Co2Cu2NiAg (Amm2)

This crystal was modelled from Co4NiAg (Amm2; itself made from Co by substitution) by making a 1 + 1 superlattice of Co and Cu (100) planes (on the ordered crystal's own axes).

We optimised the atoms and lattice with plane-wave PBEsol in VASP, keeping the symmetry. We then ran rMS-RPBEl (VASP) on the result. For comparison we relaxed it with the machine-learned potential PET-OMat-S and r2SCAN (GPAW).

Computing times, on virtual CPUs of a shared Intel Xeon server
Method | k-points | One run
PBEsol (VASP) | 10×10×10 | not given
rMS-RPBEl (VASP) | 10×10×10 | not given
r2SCAN (GPAW) | 10×10×10 | 26 min on 8 CPUs
PET-OMat-S | n/a | under 1 s on 1 CPU
PBEsol+DMFT (w2dynamics) | 10×10×10 | not given
One run is the wall time to compute the 6-atom cell from scratch, at fixed geometry with those k-points, plus any analysis of its bands, orbitals and charges, which differs between methods. DMFT's k-points and times are for primitive cells, which can have fewer atoms, and one run covers its bands and all the iterations of its loop.

rMS-RPBEl is a regularised meta-GGA “made simple”, meant for molecules on metals. The density of states is a broadened average over interpolated bands, and can be 20% or more from the value at the Fermi level itself. The spins were started parallel, and another order may lie lower.

Orthorhombic, Amm2 (No. 38), with a = 3.795 Å, b = 3.530 Å, c = 10.601 Å
Cu 2a (0, 0, 0.9932), 2a (0, 0, 0.3392)
Co 2b (1/2, 0, 0.8328), 2b (1/2, 0, 0.1772)
Ni 2b (1/2, 0, 0.4936)
Ag 2a (0, 0, 0.6639)

Property | PBEsol | PET-OMat-S | rMS-RPBEl | r2SCAN
Formation energy (eV/atom) | 0.272 | 0.263 | n/a | 0.249
Spin moment per atom (μB) | 0.64 | n/a | 0.71 | 0.72
Volume per atom (Å³) | 11.83 | 12.40 | n/a | 12.36
Bulk modulus (GPa) | n/a | 149 | n/a | n/a
Density of states within 0.4 eV of E_F (states/eV per atom) | 1.14 | n/a | 0.74 | 0.66

It has no band gap in PBEsol, and the states at the Fermi level are mainly Co d. Dynamical mean-field theory (PBEsol+DMFT in w2dynamics; U = 7.3 eV and J = 0.88 eV on Co d; U = 8.5 eV and J = 0.93 eV on Ni d) describes the paramagnet at 600 K. Such results depend on U and J. The paramagnet is a metal whose quasiparticles are damped, so its mass enhancement is rough. It has a mass enhancement of 5.2 and unscreened d moments of up to 1.5 μB.

At 0 K, PET-OMat-S finds no imaginary vibration in a supercell of 48 atoms. In PBEsol it is unstable against its elements.